Trigonal TaMo3S7Se from first principles

The starting structure is that of MoS2 (P6_3/mmc), with 1/4 of the Mo replaced by Ta and 1/8 of the S replaced by Se in one ordered arrangement.

Structure relaxed by r2SCAN+D3(BJ) in our DFT code. Relaxed separately: the hybrid HSE06+D3(BJ) (our DFT code) and rVV10 (our DFT code).

Computing times, on virtual CPUs of a shared AMD EPYC server
Method | k-points | One run
r2SCAN+D3(BJ) (our DFT code) | 12×12×2 | 1.7 min on 1 CPU
r2SCAN+D3(BJ) (VASP) | 12×12×2 | not given
rVV10 (our DFT code) | 12×12×2 | 65 s on 1 CPU
r2SCAN (our DFT code) | 12×12×2 | 56 s on 1 CPU
HSE06+D3(BJ) (our DFT code) | 11×11×2 | 76 s on 8 CPUs
PBEsol+DMFT (w2dynamics) | 12×12×2 | not given
One run is the wall time to compute the 12-atom cell from scratch, at fixed geometry with those k-points, plus any analysis of its bands, orbitals and charges, which differs between methods. DMFT's k-points and times are for primitive cells, which can have fewer atoms, and one run covers its bands and all the iterations of its loop.

The formation energy's elemental references include the S8 molecule. HSE06+D3(BJ) (our DFT code): In tests on layered crystals, this functional made a layer's own lattice about 1% too small, and put the layers about 3% too close. HSE06+D3(BJ) tends to make a metal's bands too wide and its moments too large, so a GGA is often nearer to measurement. The density of states is a broadened average over interpolated bands, and can be 20% or more from the value at the Fermi level itself.

The crystal is trigonal (P3m1). Its primitive cell in POSCAR format:
TaMo3S7Se
1.0
3.2243 0 0
-1.6121 2.7923 0
0 0 24.7708
S Se Mo Ta
7 1 3 1
Direct
0 0 0.3097
0.6667 0.3333 0.1874
0.6667 0.3333 0.0596
0 0 0.8131
0.6667 0.3333 0.69
0 0 0.9371
0.6667 0.3333 0.5659
0 0 0.4395
0.6667 0.3333 0.3711
0 0 0.6279
0.6667 0.3333 0.8751
0 0 0.1236

Method | Formation energy (eV/atom) | Volume per atom (Å³) | Density of states within 0.4 eV of E_F (states/eV per atom)
r2SCAN+D3(BJ) | −1.067 | 18.58 | 0.18
HSE06+D3(BJ) | −1.071 | 17.30 | 0.15
rVV10 | −0.956 | 19.25 | 0.20

It has no band gap in r2SCAN+D3(BJ), and the states at the Fermi level are mainly Ta d and S p. It has none in HSE06+D3(BJ) either. Dynamical mean-field theory (PBEsol+DMFT in w2dynamics; U = 3.2 eV and J = 0.53 eV on Mo d; a static U of 3 eV on S p and 3 eV on Se p) describes the paramagnet at 600 K. Such results depend on U and J, and some true Mott insulators stay metals. The paramagnet is a Fermi liquid. It has a mass enhancement of 1.0 and no large unscreened d moment.